Relaxed structures: Pd4Zn2GaSn

In Pd4Zn2GaSn, one Zn atom in 8 (14-fold site) was replaced by Al, Ni or Cd. All runs used one cell of 32 atoms, in which the atoms and the lattice relaxed.

Pd4Zn2GaSn (P4/mmm), relaxed in HSE06:
{"group": "P4/mmm", "cell": {"a": 4.317, "c": 6.512}, "sites": [["Ga", "1b", 0, 0, 0.5], ["Pd", "4i", 0, 0.5, 0.2632], ["Sn", "1c", 0.5, 0.5, 0], ["Zn", "1a", 0, 0, 0], ["Zn", "1d", 0.5, 0.5, 0.5]]}

Al substituting for Zn (14-fold site) in Pd4Zn2GaSn (P4/mmm), 1 in 8, relaxed in r2SCAN:
{"group": "I4/mmm", "cell": {"a": 8.645, "c": 12.91}, "sites": [["Al", "2a", 0, 0, 0], ["Ga", "4d", 0, 0.5, 0.25], ["Ga", "4e", 0, 0, 0.2497], ["Pd", "16n", 0, 0.2462, 0.1278], ["Pd", "16n", 0, 0.2511, 0.3648], ["Sn", "8h", 0.2452, 0.2452, 0.5], ["Zn", "2b", 0, 0, 0.5], ["Zn", "4c", 0, 0.5, 0], ["Zn", "8f", 0.25, 0.25, 0.25]]}

Al substituting for Zn (14-fold site) in Pd4Zn2GaSn (P4/mmm), 1 in 8, relaxed in PBEsol:
{"group": "I4/mmm", "cell": {"a": 8.596, "c": 12.854}, "sites": [["Al", "2a", 0, 0, 0], ["Ga", "4d", 0, 0.5, 0.25], ["Ga", "4e", 0, 0, 0.2503], ["Pd", "16n", 0, 0.2462, 0.1282], ["Pd", "16n", 0, 0.2514, 0.365], ["Sn", "8h", 0.2451, 0.2451, 0.5], ["Zn", "2b", 0, 0, 0.5], ["Zn", "4c", 0, 0.5, 0], ["Zn", "8f", 0.25, 0.25, 0.25]]}

Al substituting for Zn (14-fold site) in Pd4Zn2GaSn (P4/mmm), 1 in 8, relaxed in HSE06:
{"group": "I4/mmm", "cell": {"a": 8.699, "c": 12.847}, "sites": [["Al", "2a", 0, 0, 0], ["Ga", "4d", 0, 0.5, 0.25], ["Ga", "4e", 0, 0, 0.2527], ["Pd", "16n", 0, 0.2433, 0.1269], ["Pd", "16n", 0, 0.2532, 0.3664], ["Sn", "8h", 0.2452, 0.2452, 0.5], ["Zn", "2b", 0, 0, 0.5], ["Zn", "4c", 0, 0.5, 0], ["Zn", "8f", 0.25, 0.25, 0.25]]}

Ni substituting for Zn (14-fold site) in Pd4Zn2GaSn (P4/mmm), 1 in 8, relaxed in r2SCAN:
{"group": "I4/mmm", "cell": {"a": 8.492, "c": 13.278}, "sites": [["Ga", "4d", 0, 0.5, 0.25], ["Ga", "4e", 0, 0, 0.2585], ["Ni", "2a", 0, 0, 0], ["Pd", "16n", 0, 0.2478, 0.1416], ["Pd", "16n", 0, 0.2524, 0.3757], ["Sn", "8h", 0.2345, 0.2345, 0], ["Zn", "2b", 0, 0, 0.5], ["Zn", "4c", 0, 0.5, 0], ["Zn", "8f", 0.25, 0.25, 0.25]]}

Ni substituting for Zn (14-fold site) in Pd4Zn2GaSn (P4/mmm), 1 in 8, relaxed in PBEsol:
{"group": "I4/mmm", "cell": {"a": 8.412, "c": 13.306}, "sites": [["Ga", "4d", 0, 0.5, 0.25], ["Ga", "4e", 0, 0, 0.2576], ["Ni", "2a", 0, 0, 0], ["Pd", "16n", 0, 0.2478, 0.1404], ["Pd", "16n", 0, 0.2522, 0.3744], ["Sn", "8h", 0.2357, 0.2357, 0], ["Zn", "2b", 0, 0, 0.5], ["Zn", "4c", 0, 0.5, 0], ["Zn", "8f", 0.25, 0.25, 0.25]]}

Ni substituting for Zn (14-fold site) in Pd4Zn2GaSn (P4/mmm), 1 in 8, relaxed in HSE06:
{"group": "I4/mmm", "cell": {"a": 8.697, "c": 12.766}, "sites": [["Ga", "4d", 0, 0.5, 0.25], ["Ga", "4e", 0, 0, 0.2529], ["Ni", "2a", 0, 0, 0], ["Pd", "16n", 0, 0.2486, 0.3799], ["Pd", "16n", 0, 0.2525, 0.1432], ["Sn", "8h", 0.2301, 0.2301, 0], ["Zn", "2b", 0, 0, 0.5], ["Zn", "4c", 0, 0.5, 0], ["Zn", "8f", 0.25, 0.25, 0.25]]}

Cd substituting for Zn (14-fold site) in Pd4Zn2GaSn (P4/mmm), 1 in 8, relaxed in r2SCAN:
{"group": "I4/mmm", "cell": {"a": 8.649, "c": 13.043}, "sites": [["Cd", "2a", 0, 0, 0], ["Ga", "4d", 0, 0.5, 0.25], ["Ga", "4e", 0, 0, 0.2412], ["Pd", "16n", 0, 0.2425, 0.3648], ["Pd", "16n", 0, 0.2627, 0.1321], ["Sn", "8h", 0.2472, 0.2472, 0.5], ["Zn", "2b", 0, 0, 0.5], ["Zn", "4c", 0, 0.5, 0], ["Zn", "8f", 0.25, 0.25, 0.25]]}

Cd substituting for Zn (14-fold site) in Pd4Zn2GaSn (P4/mmm), 1 in 8, relaxed in PBEsol:
{"group": "I4/mmm", "cell": {"a": 8.598, "c": 12.976}, "sites": [["Cd", "2a", 0, 0, 0], ["Ga", "4d", 0, 0.5, 0.25], ["Ga", "4e", 0, 0, 0.2408], ["Pd", "16n", 0, 0.2425, 0.3649], ["Pd", "16n", 0, 0.2626, 0.1321], ["Sn", "8h", 0.2474, 0.2474, 0.5], ["Zn", "2b", 0, 0, 0.5], ["Zn", "4c", 0, 0.5, 0], ["Zn", "8f", 0.25, 0.25, 0.25]]}

Cd substituting for Zn (14-fold site) in Pd4Zn2GaSn (P4/mmm), 1 in 8, relaxed in HSE06:
{"group": "I4/mmm", "cell": {"a": 8.686, "c": 13.021}, "sites": [["Cd", "2a", 0, 0, 0], ["Ga", "4d", 0, 0.5, 0.25], ["Ga", "4e", 0, 0, 0.2425], ["Pd", "16n", 0, 0.2427, 0.3666], ["Pd", "16n", 0, 0.2625, 0.1321], ["Sn", "8h", 0.2487, 0.2487, 0.5], ["Zn", "2b", 0, 0, 0.5], ["Zn", "4c", 0, 0.5, 0], ["Zn", "8f", 0.25, 0.25, 0.25]]}
